Relaxed structures: Al4As3Sb

One point defect at a time was put into Al4As3Sb: Al vacancy (site 1 of 4); As vacancy (site 3 of 3). The perfect cell has 32 atoms. Its lattice was held, and the atoms relaxed.

A neutral Al vacancy (site 1 of 4) in Al4As3Sb (P3m1), 32-atom cell, spin-polarized, relaxed in PBEsol (Quantum ESPRESSO):
{"group": "P3m1", "cell": {"a": 8.177, "c": 13.467}, "sites": [["Al", "1a", 0, 0, 0.486], ["Al", "1c", "2/3", "1/3", 0.243], ["Al", "1c", "2/3", "1/3", 0.7686], ["Al", "3d", 0.0005, 0.5002, 0.4847], ["Al", "3d", 0.0069, 0.5035, 0.0018], ["Al", "3d", 0.1639, 0.3278, 0.2409], ["Al", "3d", 0.1675, 0.335, 0.7749], ["As", "1a", 0, 0, 0.1761], ["As", "1c", "2/3", "1/3", 0.4285], ["As", "1c", "2/3", "1/3", 0.9494], ["As", "3d", 0.0004, 0.5002, 0.1866], ["As", "3d", 0.1569, 0.3138, 0.9543], ["As", "3d", 0.1661, 0.3322, 0.4274], ["Sb", "1a", 0, 0, 0.6856], ["Sb", "3d", 0.0012, 0.5006, 0.6847]]}

A neutral As vacancy (site 3 of 3) in Al4As3Sb (P3m1), 32-atom cell, spin-polarized, relaxed in PBEsol (Quantum ESPRESSO):
{"group": "P3m1", "cell": {"a": 8.177, "c": 13.467}, "sites": [["Al", "1a", 0, 0, 0.2427], ["Al", "1a", 0, 0, 0.8436], ["Al", "1b", "1/3", "2/3", 0.0044], ["Al", "1b", "1/3", "2/3", 0.4817], ["Al", "3d", 0.3233, 0.1617, 0.9893], ["Al", "3d", 0.3278, 0.1639, 0.4937], ["Al", "3d", 0.5009, 0.0018, 0.7594], ["Al", "3d", 0.5022, 0.0043, 0.2422], ["As", "1a", 0, 0, 0.4272], ["As", "1b", "1/3", "2/3", 0.1889], ["As", "3d", 0.0041, 0.5021, 0.9417], ["As", "3d", 0.3297, 0.1649, 0.1775], ["As", "3d", 0.5026, 0.0052, 0.43], ["Sb", "1b", "1/3", "2/3", 0.6789], ["Sb", "3d", 0.3008, 0.1504, 0.6977]]}
